Relaxed structures: W3Mo2S5Se5

One point defect at a time was put into W3Mo2S5Se5: S vacancy (site 1 of 5); S-on-Se antisite (site 2 of 5). The perfect cell has 30 atoms. Its lattice was held, and the atoms relaxed.

W3Mo2S5Se5 (Cm), relaxed in rVV10 (our DFT code):
{"group": "Cm", "cell": {"a": 12.967, "b": 3.287, "c": 14.763, "beta": 107.69}, "sites": [["Mo", "2a", 0.1993, 0, 0.3985], ["Mo", "2a", 0.297, 0.5, 0.5984], ["S", "2a", 0.0542, 0.5, 0.3462], ["S", "2a", 0.1833, 0, 0.1189], ["S", "2a", 0.2544, 0.5, 0.7488], ["S", "2a", 0.376, 0, 0.5172], ["S", "2a", 0.4548, 0.5, 0.1518], ["Se", "2a", 0.0916, 0.5, 0.9176], ["Se", "2a", 0.1372, 0, 0.5481], ["Se", "2a", 0.2948, 0.5, 0.3162], ["Se", "2a", 0.3434, 0, 0.9525], ["Se", "2a", 0.4912, 0.5, 0.714], ["W", "2a", 0.0026, 0, 0.0044], ["W", "2a", 0.1018, 0.5, 0.1996], ["W", "2a", 0.3993, 0, 0.7991]]}

W3Mo2S5Se5 (started in Cm), relaxed in rev-vdW-DF2 (CP2K):
30
Lattice="0 -6.4938 0 6.4627 -1.6234 0.0061 1.9188 1.6234 13.906" pbc="T T T"
W 0.016 -3.247 0.064
W 0.016 0 0.064
S 1.824 -6.494 1.659
S 1.824 -3.247 1.659
S 5.196 -4.87 2.113
S 5.196 -1.623 2.113
W 0.411 -4.87 2.774
W 0.411 -1.623 2.774
Se 2.374 -4.87 4.401
Se 2.374 -1.623 4.401
S 5.595 -6.494 4.811
S 5.595 -3.247 4.811
Mo 0.765 -3.247 5.541
Mo 0.765 0 5.541
S 2.504 -3.247 7.197
S 2.504 0 7.197
Se 5.741 -4.871 7.62
Se 5.741 -1.624 7.62
Mo 7.58 -6.494 8.327
Mo 7.58 -3.247 8.327
Se 3.102 -4.87 9.933
Se 3.102 -1.623 9.933
S 6.353 -6.494 10.417
S 6.353 -3.247 10.417
W 7.991 -4.871 11.118
W 7.991 -1.624 11.118
Se 3.475 -3.247 12.766
Se 3.475 0 12.766
Se 6.577 -4.87 13.249
Se 6.577 -1.624 13.249

A neutral S vacancy (site 1 of 5) in W3Mo2S5Se5 (Cm), 30-atom cell, relaxed in r2SCAN+D3(BJ) (our DFT code):
29
Lattice="0 -6.4709 0 6.4473 -1.6177 0.0113 1.9254 1.6177 13.8551" pbc="T T T"
W 6.425 -4.853 0.106
W 6.414 -1.619 0.181
S 1.741 -3.234 1.671
S 5.145 -4.856 2.144
S 5.078 -1.615 2.134
W 6.779 -6.528 2.744
W 6.775 -3.178 2.743
Se 2.317 -4.894 4.275
Se 2.315 -1.576 4.273
S 5.578 -6.46 4.789
S 5.574 -3.246 4.789
Mo 0.785 -3.234 5.479
Mo 0.762 -0.001 5.477
S 2.541 -3.233 7.121
S 2.527 -0.002 7.121
Se 5.818 -4.852 7.591
Se 5.813 -1.619 7.602
Mo 1.181 -4.851 8.274
Mo 1.182 -1.62 8.282
Se 3.129 -4.853 9.913
Se 3.131 -1.618 9.93
S 6.413 -6.47 10.373
S 6.413 -3.237 10.38
W 1.582 -3.24 11.093
W 1.581 0.005 11.091
Se 3.45 -3.265 12.843
Se 3.448 0.028 12.841
Se 6.583 -4.874 13.203
Se 6.581 -1.598 13.198

A neutral S vacancy (site 1 of 5) in W3Mo2S5Se5 (Cm), 30-atom cell, relaxed in rVV10 (our DFT code):
29
Lattice="0 -6.5734 0 6.4832 -1.6434 0.02 1.9546 1.6434 14.0713" pbc="T T T"
W 6.463 -4.93 0.12
W 6.452 -1.644 0.2
S 1.769 -3.286 1.699
S 5.16 -4.934 2.186
S 5.088 -1.64 2.178
W 6.82 -6.634 2.793
W 6.815 -3.227 2.793
Se 2.361 -4.972 4.337
Se 2.358 -1.601 4.335
S 5.603 -6.563 4.872
S 5.599 -3.297 4.872
Mo 0.797 -3.285 5.564
Mo 0.773 -0.001 5.56
S 2.576 -3.285 7.232
S 2.561 -0.002 7.231
Se 5.835 -4.929 7.718
Se 5.831 -1.644 7.727
Mo 1.198 -4.927 8.402
Mo 1.199 -1.646 8.409
Se 3.184 -4.93 10.067
Se 3.187 -1.643 10.083
S 6.451 -6.572 10.543
S 6.449 -3.288 10.549
W 1.605 -3.29 11.266
W 1.604 0.004 11.264
Se 3.509 -3.317 13.044
Se 3.507 0.03 13.042
Se 6.616 -4.95 13.421
Se 6.614 -1.624 13.416

A neutral S vacancy (site 1 of 5) in W3Mo2S5Se5 (Cm), 30-atom cell, relaxed in rev-vdW-DF2 (CP2K):
29
Lattice="0 -6.4938 0 6.4627 -1.6234 0.0061 1.9188 1.6234 13.906" pbc="T T T"
W 6.443 -4.871 0.107
W 6.433 -1.625 0.185
S 1.755 -3.246 1.679
S 5.15 -4.873 2.148
S 5.078 -1.621 2.14
W 6.796 -6.553 2.746
W 6.792 -3.188 2.746
Se 2.345 -4.91 4.289
Se 2.343 -1.582 4.288
S 5.581 -6.482 4.798
S 5.577 -3.258 4.798
Mo 0.782 -3.245 5.5
Mo 0.758 0 5.497
S 2.546 -3.245 7.148
S 2.532 -0.001 7.149
Se 5.795 -4.869 7.611
Se 5.791 -1.624 7.621
Mo 1.172 -4.867 8.302
Mo 1.173 -1.626 8.31
Se 3.148 -4.87 9.946
Se 3.151 -1.624 9.963
S 6.412 -6.493 10.408
S 6.41 -3.248 10.414
W 1.573 -3.25 11.133
W 1.572 0.003 11.13
Se 3.467 -3.276 12.889
Se 3.465 0.028 12.887
Se 6.567 -1.604 13.246
Se 6.57 -4.891 13.251

A neutral S-on-Se antisite (site 2 of 5) in W3Mo2S5Se5 (Cm), 30-atom cell, relaxed in r2SCAN+D3(BJ) (our DFT code):
30
Lattice="0 -6.4709 0 6.4473 -1.6177 0.0113 1.9254 1.6177 13.8551" pbc="T T T"
W 6.446 -4.853 0.071
W 6.446 -1.618 0.069
S 1.792 -6.471 1.655
S 1.791 -3.236 1.657
S 5.177 -4.854 2.115
S 5.176 -1.618 2.112
W 0.393 -4.855 2.773
W 0.393 -1.616 2.773
Se 2.336 -4.855 4.387
Se 2.336 -1.616 4.386
S 5.588 -6.478 4.824
S 5.588 -3.229 4.824
Mo 7.213 -4.853 5.538
Mo 0.774 0 5.547
S 2.504 -3.234 7.167
S 2.539 -0.002 7.163
Se 5.769 -4.853 7.607
S 5.926 -1.617 7.588
Mo 7.582 -6.486 8.29
Mo 7.58 -3.22 8.291
Se 3.08 -4.853 9.899
Se 3.084 -1.618 9.893
S 6.353 -6.477 10.366
S 6.352 -3.23 10.365
W 7.977 -4.852 11.074
W 7.982 -1.619 11.078
Se 3.443 -3.235 12.721
Se 3.446 -0.001 12.725
Se 6.58 -4.853 13.191
Se 6.58 -1.618 13.193

A neutral S-on-Se antisite (site 2 of 5) in W3Mo2S5Se5 (Cm), 30-atom cell, relaxed in rVV10 (our DFT code):
30
Lattice="0 -6.5734 0 6.4832 -1.6434 0.02 1.9546 1.6434 14.0713" pbc="T T T"
W 6.482 -4.93 0.084
W 6.482 -1.643 0.083
S 1.819 -6.573 1.683
S 1.819 -3.287 1.685
S 5.194 -4.931 2.159
S 5.193 -1.643 2.156
W 0.4 -4.932 2.817
W 0.4 -1.641 2.817
Se 2.382 -4.932 4.455
Se 2.381 -1.641 4.455
S 5.614 -6.58 4.907
S 5.614 -3.28 4.907
Mo 7.261 -4.93 5.633
Mo 0.786 0 5.634
S 2.537 -3.285 7.28
S 2.575 -0.002 7.275
Se 5.784 -4.93 7.732
S 5.952 -1.643 7.713
Mo 7.632 -6.59 8.426
Mo 7.63 -3.27 8.427
Se 3.137 -1.644 10.044
Se 3.131 -4.929 10.052
S 6.387 -6.579 10.534
S 6.385 -3.281 10.534
W 8.033 -4.928 11.254
W 8.038 -1.645 11.259
Se 3.5 -3.286 12.918
Se 3.503 -0.001 12.922
Se 6.61 -4.93 13.409
Se 6.611 -1.644 13.411

A neutral S-on-Se antisite (site 2 of 5) in W3Mo2S5Se5 (Cm), 30-atom cell, relaxed in rev-vdW-DF2 (CP2K):
30
Lattice="0 -6.4938 0 6.4627 -1.6234 0.0061 1.9188 1.6234 13.906" pbc="T T T"
W 6.461 -4.871 0.074
W 6.461 -1.624 0.072
S 1.804 -6.493 1.663
S 1.804 -3.247 1.665
S 5.179 -4.871 2.121
S 5.178 -1.623 2.118
W 0.393 -4.872 2.783
W 0.393 -1.621 2.783
Se 2.365 -4.871 4.401
Se 2.364 -1.621 4.4
S 5.59 -6.5 4.834
S 5.59 -3.24 4.834
Mo 7.226 -4.87 5.553
Mo 0.771 0 5.568
S 2.511 -3.245 7.194
S 2.549 -0.002 7.19
Se 5.748 -4.87 7.626
S 5.917 -1.623 7.607
Mo 7.59 -6.511 8.311
Mo 7.588 -3.23 8.312
Se 3.098 -4.87 9.933
Se 3.104 -1.624 9.925
S 6.35 -6.5 10.398
S 6.348 -3.241 10.397
W 7.982 -4.869 11.107
W 7.987 -1.626 11.113
Se 3.457 -3.247 12.768
Se 3.461 -0.001 12.772
Se 6.563 -4.87 13.239
Se 6.564 -1.625 13.242
